Relaxed structures: SrBi2O4

In SrBi2O4, every Bi atom was replaced by In or Sb. Each began in the structure of SrBi2O4, and the atoms and the lattice relaxed within its symmetry.

SrBi2O4 (R-3m), relaxed in r2SCAN+D3(BJ) (VASP):
{"group": "R-3m", "cell": {"a": 3.975, "c": 29.468}, "sites": [["Bi", "6c", 0, 0, 0.2273], ["O", "6c", 0, 0, 0.1048], ["O", "6c", 0, 0, 0.2956], ["Sr", "3a", 0, 0, 0]]}

SrBi2O4 (R-3m), relaxed in rev-vdW-DF2 (VASP):
{"group": "R-3m", "cell": {"a": 4.0, "c": 29.578}, "sites": [["Bi", "6c", 0, 0, 0.2266], ["O", "6c", 0, 0, 0.1079], ["O", "6c", 0, 0, 0.2956], ["Sr", "3a", 0, 0, 0]]}

SrBi2O4 (R-3m), relaxed in LDA (SIESTA):
{"group": "R-3m", "cell": {"a": 3.993, "c": 28.034}, "sites": [["Bi", "6c", 0, 0, 0.2242], ["O", "6c", 0, 0, 0.1104], ["O", "6c", 0, 0, 0.2973], ["Sr", "3a", 0, 0, 0]]}

SrIn2O4 (R-3m), relaxed in r2SCAN+D3(BJ) (VASP):
{"group": "R-3m", "cell": {"a": 3.741, "c": 27.415}, "sites": [["In", "6c", 0, 0, 0.2151], ["O", "6c", 0, 0, 0.1346], ["O", "6c", 0, 0, 0.2872], ["Sr", "3a", 0, 0, 0]]}

SrIn2O4 (R-3m), relaxed in rev-vdW-DF2 (VASP):
{"group": "R-3m", "cell": {"a": 3.773, "c": 27.487}, "sites": [["In", "6c", 0, 0, 0.2152], ["O", "6c", 0, 0, 0.1345], ["O", "6c", 0, 0, 0.2877], ["Sr", "3a", 0, 0, 0]]}

SrIn2O4 (R-3m), relaxed in HSE06+D3 (VASP):
{"group": "R-3m", "cell": {"a": 3.732, "c": 27.377}, "sites": [["In", "6c", 0, 0, 0.215], ["O", "6c", 0, 0, 0.1348], ["O", "6c", 0, 0, 0.2868], ["Sr", "3a", 0, 0, 0]]}

SrSb2O4 (R-3m), unstable to distortion according to a learned potential, relaxed in r2SCAN+D3(BJ) (VASP) (doubtful: two programs disagree under rev-vdW-DF2):
{"group": "R-3m", "cell": {"a": 3.842, "c": 29.656}, "sites": [["O", "6c", 0, 0, 0.0991], ["O", "6c", 0, 0, 0.2938], ["Sb", "6c", 0, 0, 0.2295], ["Sr", "3a", 0, 0, 0]]}

SrSb2O4 (R-3m), unstable to distortion according to a learned potential, relaxed in rev-vdW-DF2 (VASP) (doubtful: two programs disagree under rev-vdW-DF2):
{"group": "R-3m", "cell": {"a": 3.886, "c": 29.653}, "sites": [["O", "6c", 0, 0, 0.1014], ["O", "6c", 0, 0, 0.2943], ["Sb", "6c", 0, 0, 0.2292], ["Sr", "3a", 0, 0, 0]]}

SrSb2O4 (R-3m), unstable to distortion according to a learned potential, relaxed in HSE06+D3 (VASP):
{"group": "R-3m", "cell": {"a": 3.835, "c": 30.403}, "sites": [["O", "6c", 0, 0, 0.0977], ["O", "6c", 0, 0, 0.2945], ["Sb", "6c", 0, 0, 0.2318], ["Sr", "3a", 0, 0, 0]]}

SrSb2O4 (R-3m), unstable to distortion according to a learned potential, relaxed in LDA (SIESTA):
{"group": "R-3m", "cell": {"a": 3.888, "c": 27.94}, "sites": [["O", "6c", 0, 0, 0.1028], ["O", "6c", 0, 0, 0.2956], ["Sb", "6c", 0, 0, 0.2265], ["Sr", "3a", 0, 0, 0]]}

SrIn2O4 (R-3m), held on the lattice of SrBi2O4, relaxed in r2SCAN+D3(BJ) (VASP):
{"group": "R-3m", "cell": {"a": 3.975, "c": 29.47}, "sites": [["In", "6c", 0, 0, 0.2131], ["O", "6c", 0, 0, 0.1369], ["O", "6c", 0, 0, 0.283], ["Sr", "3a", 0, 0, 0]]}

SrIn2O4 (R-3m), held on the lattice of SrBi2O4, relaxed in rev-vdW-DF2 (VASP):
{"group": "R-3m", "cell": {"a": 4.0, "c": 29.578}, "sites": [["In", "6c", 0, 0, 0.2135], ["O", "6c", 0, 0, 0.1367], ["O", "6c", 0, 0, 0.2838], ["Sr", "3a", 0, 0, 0]]}

SrIn2O4 (R-3m), held on the lattice of SrBi2O4, relaxed in HSE06+D3 (VASP):
{"group": "R-3m", "cell": {"a": 3.955, "c": 30.286}, "sites": [["In", "6c", 0, 0, 0.213], ["O", "6c", 0, 0, 0.1375], ["O", "6c", 0, 0, 0.2813], ["Sr", "3a", 0, 0, 0]]}
